Relaxed structures: MoS2

One point defect at a time was put into strained MoS2: S vacancy; Mo vacancy. The perfect cell has 24 atoms. Its lattice was held, and the atoms relaxed.

MoS2 (P63/mmc), under +2% of biaxial strain in the (0001) plane, relaxed in PBE+D3(BJ) (VASP):
{"group": "P6_3/mmc", "cell": {"a": 3.211, "c": 11.991}, "sites": [["Mo", "2c", "1/3", "2/3", 0.25], ["S", "4f", "1/3", "2/3", 0.6212]]}

A neutral S vacancy in MoS2 (P63/mmc), under +2% of biaxial strain in the (0001) plane, 24-atom cell, relaxed in PBE+D3(BJ) (VASP):
{"group": "P3m1", "cell": {"a": 6.422, "c": 11.991}, "sites": [["Mo", "1a", 0, 0, 0.2507], ["Mo", "1b", "1/3", "2/3", 0.75], ["Mo", "3d", 0.3303, 0.1651, 0.749], ["Mo", "3d", 0.5, 0.0001, 0.2509], ["S", "1a", 0, 0, 0.875], ["S", "1b", "1/3", "2/3", 0.122], ["S", "1b", "1/3", "2/3", 0.3796], ["S", "3d", 0.0029, 0.5014, 0.6212], ["S", "3d", 0.3329, 0.1664, 0.3797], ["S", "3d", 0.3333, 0.1667, 0.1219], ["S", "3d", 0.5033, 0.0065, 0.8778]]}

A neutral Mo vacancy in MoS2 (P63/mmc), under +2% of biaxial strain in the (0001) plane, 24-atom cell, spin-polarized, relaxed in PBE+D3(BJ) (VASP):
{"group": "P-6m2", "cell": {"a": 6.422, "c": 11.991}, "sites": [["Mo", "1d", "1/3", "2/3", 0.5], ["Mo", "3j", 0.504, 0.0081, 0], ["Mo", "3k", 0.3334, 0.1667, 0.5], ["S", "2g", 0, 0, 0.3712], ["S", "2h", "1/3", "2/3", 0.127], ["S", "6n", 0.3391, 0.1696, 0.1275], ["S", "6n", 0.5, 0, 0.3711]]}
